Relaxed structures: CaAg2IrF8

One point defect at a time was put into CaAg2IrF8: Ag vacancy; H interstitial. The perfect cell has 36 atoms. Its lattice was held, and the atoms relaxed.

CaAg2IrF8 (P2/m), spin-polarized, relaxed in r2SCAN:
{"group": "P2/m", "cell": {"a": 4.177, "b": 7.187, "c": 5.613, "beta": 96.52}, "sites": [["Ag", "2i", 0, 0.2503, 0], ["Ca", "1g", 0.5, 0, 0.5], ["F", "2m", 0.0255, 0, 0.2651], ["F", "2n", 0.1007, 0.5, 0.2868], ["F", "4o", 0.4201, 0.2855, 0.7082], ["Ir", "1h", 0.5, 0.5, 0.5]]}

CaAg2IrF8 (P2/m), spin-polarized, relaxed in PBEsol:
{"group": "P2/m", "cell": {"a": 4.292, "b": 7.095, "c": 5.585, "beta": 96.61}, "sites": [["Ag", "2i", 0, 0.2506, 0], ["Ca", "1g", 0.5, 0, 0.5], ["F", "2m", 0.0469, 0, 0.2634], ["F", "2n", 0.1129, 0.5, 0.2837], ["F", "4o", 0.4102, 0.2846, 0.7064], ["Ir", "1h", 0.5, 0.5, 0.5]]}

A neutral Ag vacancy in CaAg2IrF8 (P2/m), 36-atom cell, spin-polarized, relaxed in r2SCAN:
{"group": "P2", "cell": {"a": 7.367, "b": 7.187, "c": 9.52, "beta": 94.95}, "sites": [["Ag", "1a", 0, 0.2533, 0], ["Ag", "2e", 0.3211, 0.7505, 0.6659], ["Ag", "2e", 0.3238, 0.247, 0.6728], ["Ca", "1c", 0.5, 0.0076, 0], ["Ca", "2e", 0.1993, 0.9892, 0.312], ["F", "2e", 0.0056, 0.2741, 0.2936], ["F", "2e", 0.0074, 0.7063, 0.3046], ["F", "2e", 0.1613, 0.4899, 0.1309], ["F", "2e", 0.1799, 0.4918, 0.5344], ["F", "2e", 0.1883, 0.0321, 0.0827], ["F", "2e", 0.1987, 0.0007, 0.545], ["F", "2e", 0.3352, 0.7228, 0.9598], ["F", "2e", 0.3371, 0.299, 0.9521], ["F", "2e", 0.3401, 0.7027, 0.3732], ["F", "2e", 0.3404, 0.2858, 0.362], ["F", "2e", 0.4848, 0.5114, 0.797], ["F", "2e", 0.4998, 0.9931, 0.7623], ["Ir", "1c", 0.5, 0.5128, 0], ["Ir", "2e", 0.1703, 0.492, 0.3316]]}

A neutral Ag vacancy in CaAg2IrF8 (P2/m), 36-atom cell, spin-polarized, relaxed in PBEsol:
{"group": "P2", "cell": {"a": 7.426, "b": 7.095, "c": 9.688, "beta": 96.71}, "sites": [["Ag", "1a", 0, 0.2554, 0], ["Ag", "2e", 0.3134, 0.7496, 0.6674], ["Ag", "2e", 0.3222, 0.2469, 0.6705], ["Ca", "1c", 0.5, 0.0083, 0], ["Ca", "2e", 0.2128, 0.9884, 0.3069], ["F", "2e", 0.0067, 0.2747, 0.2969], ["F", "2e", 0.0094, 0.7108, 0.3043], ["F", "2e", 0.1583, 0.492, 0.1333], ["F", "2e", 0.184, 0.4918, 0.5313], ["F", "2e", 0.192, 0.0337, 0.0834], ["F", "2e", 0.2154, 0.9994, 0.5357], ["F", "2e", 0.334, 0.7225, 0.9601], ["F", "2e", 0.3353, 0.2993, 0.9526], ["F", "2e", 0.3454, 0.2838, 0.3615], ["F", "2e", 0.3456, 0.6997, 0.3688], ["F", "2e", 0.4808, 0.511, 0.7996], ["F", "2e", 0.4916, 0.9919, 0.7667], ["Ir", "1c", 0.5, 0.5124, 0], ["Ir", "2e", 0.1726, 0.4918, 0.331]]}

A neutral H interstitial in CaAg2IrF8 (P2/m), 36-atom cell, spin-polarized, relaxed in r2SCAN:
{"group": "P2/m", "cell": {"a": 7.367, "b": 7.187, "c": 9.52, "beta": 94.95}, "sites": [["Ag", "2j", 0.5, 0.2265, 0], ["Ag", "4o", 0.0971, 0.2042, 0.3794], ["Ca", "1a", 0, 0, 0], ["Ca", "2m", 0.469, 0, 0.6905], ["F", "2m", 0.2117, 0, 0.1962], ["F", "2m", 0.3157, 0, 0.8821], ["F", "2m", 0.3233, 0, 0.4784], ["F", "2n", 0.0714, 0.5, 0.1995], ["F", "2n", 0.2257, 0.5, 0.4823], ["F", "2n", 0.4547, 0.5, 0.8607], ["F", "4o", 0.1651, 0.2904, 0.9875], ["F", "4o", 0.2008, 0.284, 0.6954], ["F", "4o", 0.4647, 0.3015, 0.3497], ["H", "1c", 0, 0, 0.5], ["Ir", "1b", 0, 0.5, 0], ["Ir", "2n", 0.3567, 0.5, 0.6673]]}

A neutral H interstitial in CaAg2IrF8 (P2/m), 36-atom cell, spin-polarized, relaxed in PBEsol (doubtful):
{"group": "P2/m", "cell": {"a": 7.426, "b": 7.095, "c": 9.688, "beta": 96.71}, "sites": [["Ag", "2j", 0.5, 0.2388, 0], ["Ag", "4o", 0.0925, 0.2021, 0.3853], ["Ca", "1a", 0, 0, 0], ["Ca", "2m", 0.4921, 0, 0.6879], ["F", "2m", 0.1987, 0, 0.1994], ["F", "2m", 0.3237, 0, 0.484], ["F", "2m", 0.3556, 0, 0.8778], ["F", "2n", 0.0823, 0.5, 0.1949], ["F", "2n", 0.2239, 0.5, 0.4827], ["F", "2n", 0.4617, 0.5, 0.8605], ["F", "4o", 0.1616, 0.2864, 0.9807], ["F", "4o", 0.1955, 0.2893, 0.6999], ["F", "4o", 0.4678, 0.3041, 0.3514], ["H", "1c", 0, 0, 0.5], ["Ir", "1b", 0, 0.5, 0], ["Ir", "2n", 0.3531, 0.5, 0.6688]]}
